Relaxed structures: MoPd3

In MoPd3, every Pd atom was replaced by Cu or Zn. Each began in the structure of MoPd3, and the atoms and the lattice relaxed within its symmetry.

MoPd3 (Pmm2), relaxed in PBEsol:
{"group": "Pmm2", "cell": {"a": 2.726, "b": 4.457, "c": 4.806}, "sites": [["Mo", "1a", 0, 0, 0], ["Pd", "1b", 0, 0.5, 0.308], ["Pd", "1c", 0.5, 0, 0.499], ["Pd", "1d", 0.5, 0.5, 0.8151]]}

MoPd3 (Pmm2), relaxed in r2SCAN+rVV10:
{"group": "Pmm2", "cell": {"a": 2.727, "b": 4.472, "c": 4.832}, "sites": [["Mo", "1a", 0, 0, 0.0016], ["Pd", "1b", 0, 0.5, 0.3066], ["Pd", "1c", 0.5, 0, 0.5], ["Pd", "1d", 0.5, 0.5, 0.814]]}

MoCu3 (Pmm2), relaxed in r2SCAN:
{"group": "Pmm2", "cell": {"a": 2.496, "b": 4.264, "c": 4.773}, "sites": [["Cu", "1b", 0, 0.5, 0.3239], ["Cu", "1c", 0.5, 0, 0.4968], ["Cu", "1d", 0.5, 0.5, 0.8034], ["Mo", "1a", 0, 0, 0.9982]]}

MoCu3 (Pmm2), relaxed in PBEsol:
{"group": "Pmm2", "cell": {"a": 2.494, "b": 4.245, "c": 4.731}, "sites": [["Cu", "1b", 0, 0.5, 0.3233], ["Cu", "1c", 0.5, 0, 0.4963], ["Cu", "1d", 0.5, 0.5, 0.8046], ["Mo", "1a", 0, 0, 0.998]]}

MoCu3 (Pmm2), relaxed in r2SCAN+rVV10:
{"group": "Pmm2", "cell": {"a": 2.489, "b": 4.247, "c": 4.754}, "sites": [["Cu", "1b", 0, 0.5, 0.3241], ["Cu", "1c", 0.5, 0, 0.497], ["Cu", "1d", 0.5, 0.5, 0.8028], ["Mo", "1a", 0, 0, 0.9984]]}

MoZn3 (Pmm2), relaxed in PBEsol:
{"group": "Pmm2", "cell": {"a": 2.713, "b": 4.395, "c": 4.785}, "sites": [["Mo", "1a", 0, 0, 0.9905], ["Zn", "1b", 0, 0.5, 0.3101], ["Zn", "1c", 0.5, 0, 0.4894], ["Zn", "1d", 0.5, 0.5, 0.8322]]}

MoZn3 (Pmm2), relaxed in r2SCAN+rVV10:
{"group": "Pmm2", "cell": {"a": 2.724, "b": 4.396, "c": 4.79}, "sites": [["Mo", "1a", 0, 0, 0.9903], ["Zn", "1b", 0, 0.5, 0.3101], ["Zn", "1c", 0.5, 0, 0.4894], ["Zn", "1d", 0.5, 0.5, 0.8323]]}

MoZn3 (Pmm2), held on the lattice of MoPd3, relaxed in r2SCAN:
{"group": "Pmm2", "cell": {"a": 2.737, "b": 4.488, "c": 4.852}, "sites": [["Mo", "1a", 0, 0, 0.9916], ["Zn", "1b", 0, 0.5, 0.3042], ["Zn", "1c", 0.5, 0, 0.4909], ["Zn", "1d", 0.5, 0.5, 0.8356]]}

MoZn3 (Pmm2), held on the lattice of MoPd3, relaxed in PBEsol:
{"group": "Pmm2", "cell": {"a": 2.726, "b": 4.457, "c": 4.806}, "sites": [["Mo", "1a", 0, 0, 0.9905], ["Zn", "1b", 0, 0.5, 0.3075], ["Zn", "1c", 0.5, 0, 0.4897], ["Zn", "1d", 0.5, 0.5, 0.8345]]}

MoZn3 (Pmm2), held on the lattice of MoPd3, relaxed in r2SCAN+rVV10:
{"group": "Pmm2", "cell": {"a": 2.728, "b": 4.473, "c": 4.831}, "sites": [["Mo", "1a", 0, 0, 0.9912], ["Zn", "1b", 0, 0.5, 0.3059], ["Zn", "1c", 0.5, 0, 0.4906], ["Zn", "1d", 0.5, 0.5, 0.8345]]}
